Trigonal RbNaNiC2 from first principles

This crystal was built from RbKPdC2 (P3m1) by replacing K by Na, then replacing Pd by Ni.

We optimised the atoms and lattice with plane-wave PBEsol in VASP, keeping the symmetry. For comparison we relaxed it with the machine-learned potential SevenNet-l3i5 and r2SCAN (GPAW).

Computing times, on virtual CPUs of a shared Intel Xeon server
Method | k-points | One run
PBEsol (VASP) | 6×6×5 | not given
r2SCAN (GPAW) | 6×6×5 | 2 min on 2 CPUs
RPA@r2SCAN (VASP) | n/a | not given
SevenNet-l3i5 | n/a | under 1 s on 1 CPU
One run is the wall time to compute the 5-atom cell from scratch, at fixed geometry with those k-points, plus any analysis of its bands, orbitals and charges, which differs between methods. The RPA's time for a cell covers about twenty starts of its program, on the primitive cell and several k-meshes, which count as one run.

A machine-learned potential finds that this structure, once disturbed, distorts and gains at least 14 meV per atom. The properties listed below are for a state with no moment on Ni. The formation energy's elemental references include diamond-cubic C.

data_RbNaNiC2
_symmetry_space_group_name_H-M 'P3m1'
_symmetry_Int_Tables_number 156
_cell_length_a 5.028
_cell_length_b 5.028
_cell_length_c 4.871
_cell_angle_alpha 90
_cell_angle_beta 90
_cell_angle_gamma 120
loop_
_atom_site_label
_atom_site_fract_x
_atom_site_fract_y
_atom_site_fract_z
C1 0 0 0.9284
C2 0 0 0.6639
Na1 0.6667 0.3333 0.5156
Rb1 0.3333 0.6667 0.9761
Ni1 0 0 0.2971

Rb has 3 C at 2.91 Å.

Property | PBEsol | SevenNet-l3i5 | r2SCAN
Band gap (eV) | 0.27 | n/a | 0.31
Formation energy (eV/atom) | 0.227 | 0.064 | 0.104
Volume per atom (Å³) | 21.33 | 21.19 | 21.74
Bulk modulus (GPa) | 40 | 47 | n/a
Harmonic-mean electron mass (m_e) | n/a | n/a | 0.188
Shear modulus (GPa) | 13 | 19 | n/a

The PBEsol gap is so narrow that the bands may be crossed or inverted.

At 0 K, PBEsol finds no imaginary vibration at the zone centre, though r2SCAN finds almost no stiffness against one strain. In PBEsol it is unstable against its elements. The RPA's numerical error is about 5 meV per atom in a crystal with a clear gap and 15 in one without, or at times three times that, so it doesn't resolve smaller differences. Its formation energies count from magnetic elements whose own energies can be 0.1 to 0.2 eV per atom off. In RPA@r2SCAN (VASP), at the PBEsol geometry and so with some strain energy, this crystal's formation energy from the elements is 0.154 eV/atom.